Crystal record: MgHgZn2Te4 (R3m)

MgHgZn2Te4 was built from MgHgZn2S4 (R3m; itself made from ZnS by substitution) by replacing S by Te.

Method
The geometry is from r2SCAN (our DFT code, 500 eV cutoff) under symmetry constraints. Single-point runs followed with the hybrid HSE06 (our DFT code).

Computing times, on virtual CPUs of a shared AMD EPYC server
Method | k-points | One run
r2SCAN (our DFT code) | 7×7×7 | 2 min on 1 CPU
r2SCAN-L (VASP) | 7×7×7 | not given
HSE06 (our DFT code) | 4×4×4 | 72 s on 2 CPUs
r2SCAN0+SOC (our DFT code) | 4×4×4 | 4 min on 12 CPUs
One run is the wall time to compute the 8-atom cell from scratch, at fixed geometry with those k-points, plus any analysis of its bands, orbitals and charges, which differs between methods.

Spin-orbit coupling is left out of the properties listed below, though the crystal holds Hg and Te. For the thermal conductivity, force constants were fitted to randomly displaced supercells, with k-meshes of their own, for the phonons' Boltzmann equation with three-phonon, four-phonon and isotope scattering. The crystal is perfect, ordered and at its 0 K volume, and conduction and scattering by electrons are left out. With r2SCAN or PBEsol, half of about 90 measured crystals came within a fifth and nine in ten within a factor of 2, not counting the softest and most anharmonic, for which no value is given. A random alloy can conduct several times less than an ordered one, and tens of times less if its masses differ widely. A learned potential lacks long-range dipole forces, and is typically 10 to 25% from DFT.

Properties
Band gap (eV): r2SCAN gives 0.88, HSE06 gives 1.29
Formation energy (eV/atom): r2SCAN gives −0.571
Volume per atom (Å³): r2SCAN gives 31.55
Mean lattice thermal conductivity at 300 K (W/(m K)): r2SCAN gives 2.18

In r2SCAN the gap is direct; the valence edge is mainly Te p; the conduction edge is mainly Zn s, Hg s and Te s. r2SCAN0 typically makes a semiconductor's gap 0.7 eV too wide. The hybrid r2SCAN0+SOC in our DFT code disagrees on the band gap, giving 1.85 eV. OptB88-vdW in the program VASP disagrees on the band gap, giving 0.35 eV. mBJ in the program VASP has no result, as it failed a test of convergence.

Stability
At 0 K, r2SCAN finds no imaginary vibration at the zone centre.

Structure
The crystal is trigonal (R3m). Its primitive cell in JSON:
{"lattice_angstrom": [[-4.4584, 0.0, 0.0], [2.2292, -3.8611, 0.0], [2.2292, 1.287, 14.6602]], "species": ["Mg", "Te", "Te", "Te", "Te", "Zn", "Zn", "Hg"], "fractional": [[0.9951, 0.9975, 0.9926], [0.7064, 0.3532, 0.0596], [0.2182, 0.1091, 0.3273], [0.0426, 0.5213, 0.5638], [0.8675, 0.9337, 0.8012], [0.1631, 0.5815, 0.7446], [0.339, 0.1695, 0.5085], [0.8346, 0.4173, 0.252]]}